Relaxed structures: Zn2SeTe

In Zn2SeTe, one Se atom in 6 (site 1 of 2) was replaced by P or Br. All runs used one cell of 24 atoms, in which the atoms and the lattice relaxed.

P substituting for Se (site 1 of 2) in Zn2SeTe (P2), 1 in 6, relaxed in PBEsol:
24
Lattice="-4.1127 0.0058 -7.1226 -4.1127 -0.0058 7.1226 4.1127 9.1258 0.0224" pbc="T T T"
Se -0.992 6.109 -5.357
Te -3.074 3.047 -5.333
Zn -0.18 4.566 -3.55
Te 0.068 9.107 -3.534
Se -5.145 3.035 -1.761
Te -3.074 6.084 -1.767
Zn -3.056 1.631 -1.711
Se -0.992 3.022 -1.743
Te 0.983 6.088 -1.735
Zn -1.037 7.815 -1.519
P -6.254 0 0
Se -2.123 0 0
Zn -5.976 4.564 0.01
Zn -1.864 4.562 0.012
Zn -5.15 1.311 1.542
Zn -3.072 7.611 1.551
Zn -1.056 1.422 1.702
Zn 1.057 7.495 1.734
Te -3.13 3.038 1.757
Se -1.032 6.091 1.783
Te -4.045 0.019 3.556
Zn -0.192 4.56 3.572
Zn -1.056 7.698 5.443
Zn -3.072 1.509 5.594

Br substituting for Se (site 1 of 2) in Zn2SeTe (P2), 1 in 6, relaxed in PBEsol:
24
Lattice="-4.1212 0.0539 -7.0679 -4.1212 -0.0539 7.0679 4.1212 9.5282 -0.0377" pbc="T T T"
Te -3.141 3.219 -5.436
Se -1.075 6.369 -5.336
Te -4.09 0.055 -3.579
Zn -0.427 4.791 -3.553
Zn -1.122 8.013 -1.854
Se -5.046 3.211 -1.8
Se -1.075 3.213 -1.77
Te 0.987 6.352 -1.813
Zn -3.015 1.649 -1.742
Te -3.141 6.363 -1.669
Zn -5.978 4.749 -0.072
Br -6.112 0 0
Se -2.175 0 0
Zn -1.857 4.779 0.034
Zn -1.055 1.478 1.574
Zn 1.107 7.879 1.704
Zn -5.244 1.515 1.816
Te -3.134 3.176 1.775
Se -0.925 6.317 1.762
Zn -2.989 7.358 2.467
Zn -0.058 4.737 3.515
Te 0.032 9.474 3.542
Zn -2.989 2.117 4.563
Zn -1.055 7.996 5.456
